Cs3RbPd2Se4 (C2)

This crystal was built from Cs2PdTe2 (Immm) by replacing 25% of the Cs by Rb in an ordered pattern, then replacing Te by Se.

Method
Our DFT code relaxed the cell in r2SCAN, with our DFT code's soft PAW datasets, plane waves to 500 eV, Gaussian smearing of 0.02 eV. That geometry also served for the hybrid HSE06 (our DFT code). A copy was also relaxed with PBEsol (our DFT code) and the machine-learned potential PET-OMAD-S+D3(BJ).

Computing times, on virtual CPUs of a shared AMD EPYC server
Method | k-points | One run
r2SCAN (our DFT code) | 4×4×4 | 1.9 min on 1 CPU
PBEsol (our DFT code) | 4×4×4 | 56 s on 1 CPU
r2SCAN+rVV10 (VASP) | 4×4×4 | not given
HSE06 (our DFT code) | 2×2×2 | 67 s on 1 CPU
DD-PBE0 (our DFT code) | 2×2×2 | 51 s on 1 CPU
PET-OMAD-S+D3(BJ) | n/a | under 1 s on 1 CPU
PBEsol+DMFT (w2dynamics) | 6×6×6 | not given
One run is the wall time to compute the 10-atom cell from scratch, at fixed geometry with those k-points, plus any analysis of its bands, orbitals and charges, which differs between methods. One run of DD-PBE0 (our DFT code) leaves out the run for its permittivity. DMFT's k-points and times are for primitive cells, which can have fewer atoms, and one run covers its bands and all the iterations of its loop.

A review of the runs doubts the mean static permittivity from r2SCAN (our DFT code), as the k-mesh, or the interpolation on it, may be too coarse.

Structure
The crystal is monoclinic (C2). Its primitive cell in extended XYZ format, in Å:
10
Lattice="1.9257 3.9278 -5.2938 -1.9257 -3.9278 -5.2938 -7.6918 -0.0056 0" pbc="T T T"
Pd -3.843 3.902 -5.29
Pd -3.849 -3.908 -5.29
Se -5.799 -2.308 -5.341
Se -1.901 -2.316 -5.236
Se -5.791 2.31 -5.236
Se -1.893 2.303 -5.341
Rb 0 0 -7.34
Cs -3.846 -0.003 -7.358
Cs 0 0 -3.221
Cs -3.846 -0.003 -3.285

Stability
At 0 K, r2SCAN finds no imaginary vibration at the zone centre.

Properties
Band gap (eV): r2SCAN gives 1.11, HSE06 gives 1.87, PBEsol gives 0.84
Formation energy (eV/atom): r2SCAN gives −1.056, PBEsol gives −0.906, PET-OMAD-S+D3(BJ) gives −0.925
Volume per atom (Å³): r2SCAN gives 31.98, PBEsol gives 30.56, PET-OMAD-S+D3(BJ) gives 28.69
Mean static permittivity: r2SCAN gives 9.3
Bulk modulus (GPa): PBEsol gives 29, PET-OMAD-S+D3(BJ) gives 34
Harmonic-mean hole mass (m_e): r2SCAN gives 1.31, PBEsol gives 1.10
Long-wavelength refractive index: r2SCAN gives 2.40

In r2SCAN the gap is indirect; the valence edge is mainly Se p and Pd d; the conduction edge is mainly Se p and Pd d. Dynamical mean-field theory (PBEsol+DMFT in w2dynamics; U = 5.1 eV and J = 0.7 eV on Pd d; a static U of 3 eV on Se p) describes the paramagnet at 600 K. Such results depend on U and J, and a gap is typically 0.6 eV off. The paramagnet is an insulator, whose states are 28% Pd d just below the gap and 30% just above. It has a gap of about 1.3 eV and no large unscreened d moment.